Relaxed structures: Cd2Zn3S3Te2

In Cd2Zn3S3Te2, every Cd atom was replaced by Mg or Hg. Each began in the structure of Cd2Zn3S3Te2, and the atoms and the lattice relaxed within its symmetry.

Cd2Zn3S3Te2 (R3m), relaxed in r2SCAN:
{"group": "R3m", "cell": {"a": 4.132, "c": 51.403}, "sites": [["Cd", "3a", 0, 0, 0.537], ["Cd", "3a", 0, 0, 0.994], ["S", "3a", 0, 0, 0.084], ["S", "3a", 0, 0, 0.2208], ["S", "3a", 0, 0, 0.9451], ["Te", "3a", 0, 0, 0.4822], ["Te", "3a", 0, 0, 0.687], ["Zn", "3a", 0, 0, 0.1291], ["Zn", "3a", 0, 0, 0.266], ["Zn", "3a", 0, 0, 0.7381]]}

Mg2Zn3S3Te2 (R3m), relaxed in PBEsol:
{"group": "R3m", "cell": {"a": 4.06, "c": 50.579}, "sites": [["Mg", "3a", 0, 0, 0.5384], ["Mg", "3a", 0, 0, 0.9939], ["S", "3a", 0, 0, 0.0836], ["S", "3a", 0, 0, 0.22], ["S", "3a", 0, 0, 0.9455], ["Te", "3a", 0, 0, 0.4833], ["Te", "3a", 0, 0, 0.6859], ["Zn", "3a", 0, 0, 0.1292], ["Zn", "3a", 0, 0, 0.2658], ["Zn", "3a", 0, 0, 0.7377]]}

Hg2Zn3S3Te2 (R3m), relaxed in PBEsol:
{"group": "R3m", "cell": {"a": 4.106, "c": 51.163}, "sites": [["Hg", "3a", 0, 0, 0.5364], ["Hg", "3a", 0, 0, 0.9934], ["S", "3a", 0, 0, 0.0841], ["S", "3a", 0, 0, 0.2211], ["S", "3a", 0, 0, 0.9448], ["Te", "3a", 0, 0, 0.4822], ["Te", "3a", 0, 0, 0.6873], ["Zn", "3a", 0, 0, 0.1292], ["Zn", "3a", 0, 0, 0.2662], ["Zn", "3a", 0, 0, 0.7386]]}

Mg2Zn3S3Te2 (R3m), held on the lattice of Cd2Zn3S3Te2, relaxed in r2SCAN:
{"group": "R3m", "cell": {"a": 4.133, "c": 51.398}, "sites": [["Mg", "3a", 0, 0, 0.5385], ["Mg", "3a", 0, 0, 0.9942], ["S", "3a", 0, 0, 0.0838], ["S", "3a", 0, 0, 0.22], ["S", "3a", 0, 0, 0.9459], ["Te", "3a", 0, 0, 0.4832], ["Te", "3a", 0, 0, 0.6854], ["Zn", "3a", 0, 0, 0.1293], ["Zn", "3a", 0, 0, 0.2657], ["Zn", "3a", 0, 0, 0.7373]]}

Mg2Zn3S3Te2 (R3m), held on the lattice of Cd2Zn3S3Te2, relaxed in PBEsol:
{"group": "R3m", "cell": {"a": 4.095, "c": 51.045}, "sites": [["Mg", "3a", 0, 0, 0.006], ["Mg", "3a", 0, 0, 0.4616], ["S", "3a", 0, 0, 0.0544], ["S", "3a", 0, 0, 0.78], ["S", "3a", 0, 0, 0.9163], ["Te", "3a", 0, 0, 0.3141], ["Te", "3a", 0, 0, 0.5168], ["Zn", "3a", 0, 0, 0.2624], ["Zn", "3a", 0, 0, 0.7342], ["Zn", "3a", 0, 0, 0.8708]]}
